Relaxed structures: ScGa2AlO6

In ScGa2AlO6, every O atom was replaced by S or Se. Each began in the structure of ScGa2AlO6, and the atoms and the lattice relaxed within its symmetry.

ScGa2AlS6 (R3), relaxed in PBEsol (VASP):
{"group": "R3", "cell": {"a": 6.189, "c": 16.661}, "sites": [["Al", "3a", 0, 0, 0.152], ["Ga", "3a", 0, 0, 0.3537], ["Ga", "3a", 0, 0, 0.646], ["S", "9b", 0.01, 0.3193, 0.7487], ["S", "9b", 0.0111, 0.7092, 0.2513], ["Sc", "3a", 0, 0, 0.8484]]}

ScGa2AlSe6 (R3), unstable to distortion according to a learned potential, relaxed in PBEsol (VASP):
{"group": "R3", "cell": {"a": 6.539, "c": 17.588}, "sites": [["Al", "3a", 0, 0, 0.1523], ["Ga", "3a", 0, 0, 0.3534], ["Ga", "3a", 0, 0, 0.6457], ["Sc", "3a", 0, 0, 0.8477], ["Se", "9b", 0.0075, 0.7065, 0.2513], ["Se", "9b", 0.0097, 0.317, 0.749]]}

ScGa2AlSe6 (R3), unstable to distortion according to a learned potential, relaxed in PBE (CP2K):
{"group": "R3", "cell": {"a": 6.652, "c": 17.873}, "sites": [["Al", "3a", 0, 0, 0.1526], ["Ga", "3a", 0, 0, 0.3559], ["Ga", "3a", 0, 0, 0.6418], ["Sc", "3a", 0, 0, 0.847], ["Se", "9b", 0.0044, 0.7061, 0.2514], ["Se", "9b", 0.0126, 0.3176, 0.7495]]}
